Triclinic Cs3KAu4Pb2 from first principles

This crystal was built from K2Au2Pb (C2/c) by replacing 75% of the K by Cs in an ordered pattern.

Method
The geometry is from r2SCAN (500 eV cutoff). Values from the hybrid HSE06, PBEsol and the machine-learned potential MACE-MPA-0 follow a separate relaxation.

Computing times, on virtual CPUs of a shared AMD EPYC server
Method | k-points | One run
r2SCAN | 6×6×4 | 5.3 min on 2 CPUs
PBEsol | 6×6×4 | 3.7 min on 1 CPU
r2SCAN+SOC | 6×6×4 | 3.2 min on 6 CPUs
HSE06 | 6×6×4 | 97 s on 12 CPUs
MACE-MPA-0 | n/a | under 1 s on 1 CPU
One run is the wall time to compute the 10-atom cell from scratch, at fixed geometry with those k-points, plus any analysis of its bands, orbitals and charges, which differs between methods.

HSE06 tends to make a metal's bands too wide and its moments too large, so a GGA is often nearer to measurement. The density of states is a broadened average over interpolated bands, and can be 20% or more from the value at the Fermi level itself.

Structure
The crystal is triclinic (P1). Its primitive cell in fractional coordinates:
a, b, c = 6.947, 6.803, 8.283 Å; α, β, γ = 97.85°, 98.86°, 64.87°
Cs 0.0227 0.2633 0.1281
Cs 0.9844 0.7378 0.8765
Cs 0.2637 0.0236 0.6232
K 0.7195 0.9763 0.3666
Au 0.791 0.4996 0.4973
Au 0.1939 0.5237 0.5008
Au 0.514 0.2018 0.0106
Au 0.5055 0.7831 0.9982
Pb 0.4271 0.5738 0.2547
Pb 0.5781 0.4169 0.744

Stability
At 0 K, r2SCAN finds no imaginary vibration at the zone centre. Its r2SCAN energy of mixing from K2Au2Pb and Cs2Au2Pb in the C2/c structure is +7 meV/atom.

Properties
Property | Method and value
Formation energy (eV/atom) | r2SCAN gives −0.307, HSE06 gives −0.210, PBEsol gives −0.203, MACE-MPA-0 gives −0.252
Volume per atom (Å³) | r2SCAN gives 34.90, HSE06 gives 35.81, PBEsol gives 33.43, MACE-MPA-0 gives 37.08
Bulk modulus (GPa) | PBEsol gives 25, MACE-MPA-0 gives 17
Density of states within 0.4 eV of E_F (states/eV per atom) | r2SCAN gives 0.35, HSE06 gives 0.29, PBEsol gives 0.37
Shear modulus (GPa) | PBEsol gives 10, MACE-MPA-0 gives 7
Debye temperature from elasticity (K) | PBEsol gives 114, MACE-MPA-0 gives 94

It has no band gap in r2SCAN. It has none in HSE06 either.